Relaxed structures: Fe2B

In Fe2B, one Fe atom in 16 was replaced by Li, Mg or Ir. All runs used one cell of 24 atoms, in which the atoms and the lattice relaxed.

Li substituting for Fe in Fe2B (I4/mcm), 1 in 16, spin-polarized, relaxed in PBEsol:
{"group": "Imm2", "cell": {"a": 7.071, "b": 8.282, "c": 7.006}, "sites": [["B", "8e", 0.2458, 0.1273, 0.7507], ["B", "8e", 0.2496, 0.1253, 0.2514], ["Fe", "2a", 0, 0, 0.1666], ["Fe", "2a", 0, 0, 0.8359], ["Fe", "2b", 0, 0.5, 0.8296], ["Fe", "4c", 0.1639, 0, 0.5017], ["Fe", "4c", 0.1648, 0.5, 0.4964], ["Fe", "4d", 0, 0.2509, 0.665], ["Fe", "4d", 0, 0.254, 0.3332], ["Fe", "8e", 0.1647, 0.2506, 0.002], ["Li", "2b", 0, 0.5, 0.1589]]}

Mg substituting for Fe in Fe2B (I4/mcm), 1 in 16, spin-polarized, relaxed in PBEsol:
{"group": "Imm2", "cell": {"a": 7.119, "b": 8.39, "c": 7.052}, "sites": [["B", "8e", 0.239, 0.1385, 0.7533], ["B", "8e", 0.2494, 0.1249, 0.252], ["Fe", "2a", 0, 0, 0.1657], ["Fe", "2a", 0, 0, 0.8337], ["Fe", "2b", 0, 0.5, 0.8146], ["Fe", "4c", 0.1629, 0, 0.5033], ["Fe", "4c", 0.1676, 0.5, 0.4943], ["Fe", "4d", 0, 0.2489, 0.3367], ["Fe", "4d", 0, 0.2527, 0.6643], ["Fe", "8e", 0.1658, 0.2495, 0.0034], ["Mg", "2b", 0, 0.5, 0.1539]]}

Ir substituting for Fe in Fe2B (I4/mcm), 1 in 16, spin-polarized, relaxed in PBEsol:
{"group": "Imm2", "cell": {"a": 7.085, "b": 8.392, "c": 7.114}, "sites": [["B", "8e", 0.2457, 0.1328, 0.7479], ["B", "8e", 0.25, 0.1259, 0.2509], ["Fe", "2a", 0, 0, 0.3358], ["Fe", "2a", 0, 0, 0.6662], ["Fe", "2b", 0, 0.5, 0.6738], ["Fe", "4c", 0.1642, 0, 0.0017], ["Fe", "4c", 0.1685, 0.5, 0.9976], ["Fe", "4d", 0, 0.2422, 0.1616], ["Fe", "4d", 0, 0.2502, 0.8357], ["Fe", "8e", 0.166, 0.2496, 0.5007], ["Ir", "2b", 0, 0.5, 0.3331]]}
